Crystal record: Al3BAsP3 (Cm)

This crystal was modelled from Ga3BAs4 (Cm; itself made from GaAs by substitution) by replacing Ga by Al, then replacing 75% of the As by P in an ordered pattern.

r2SCAN: meta-GGA DFT (VASP), gave the structure
G0W0@r2SCAN: many-body GW (VASP), at the r2SCAN geometry
PBEsol: plane-wave DFT (GPAW), relaxed for itself

Computing times, on virtual CPUs of a shared Intel Xeon server
Method | k-points | One run
r2SCAN (VASP) | 8×8×4 | not given
PBEsol (GPAW) | 8×8×4 | 2.3 min on 2 CPUs
HSE06 (VASP) | 4×4×2 | not given
G0W0@r2SCAN (VASP) | 4×4×2 | not given
RPA@r2SCAN (VASP) | n/a | not given
One run is the wall time to compute the 8-atom cell from scratch, at fixed geometry with those k-points, plus any analysis of its bands, orbitals and charges, which differs between methods. The RPA's time for a cell covers about twenty starts of its program, on the primitive cell and several k-meshes, which count as one run.

The G0W0@r2SCAN gap is rough, as its basis and k-mesh aren't fully converged. The formation energy's elemental references include orthorhombic P.

data_Al3BAsP3
_symmetry_space_group_name_H-M 'Cm'
_symmetry_Int_Tables_number 8
_cell_length_a 12.415
_cell_length_b 3.735
_cell_length_c 6.541
_cell_angle_alpha 90
_cell_angle_beta 99.38
_cell_angle_gamma 90
loop_
_atom_site_label
_atom_site_fract_x
_atom_site_fract_y
_atom_site_fract_z
B1 0.9963 0 0.9861
Al1 0.498 0 0.508
Al2 0.752 0 0.2383
Al3 0.2524 0 0.7627
P1 0.8339 0 0.9407
P2 0.3064 0 0.4388
As1 0.5524 0 0.1546
P3 0.0586 0 0.7208

At 0 K, PBEsol finds no imaginary vibration at the zone centre. Its r2SCAN energy of mixing from Al3BAs4 and Al3BP4 in the Cm structure is −26 meV/atom. The RPA's numerical error is about 5 meV per atom in a crystal with a clear gap and 15 in one without, or at times three times that, so it doesn't resolve smaller differences. In RPA@r2SCAN (VASP), at the r2SCAN geometry, this crystal's formation energy from the elements is −0.560 eV/atom.

Property | Method and value
Band gap (eV) | r2SCAN gives 1.43, G0W0@r2SCAN gives 2.01, PBEsol gives 0.97
Formation energy (eV/atom) | r2SCAN gives −0.504, PBEsol gives −0.366
Volume per atom (Å³) | r2SCAN gives 18.70, PBEsol gives 18.66
Bulk modulus (GPa) | r2SCAN gives 97, PBEsol gives 94

In r2SCAN the gap is indirect; the valence edge is mainly P p and As p; the conduction edge is mainly Al p and P s.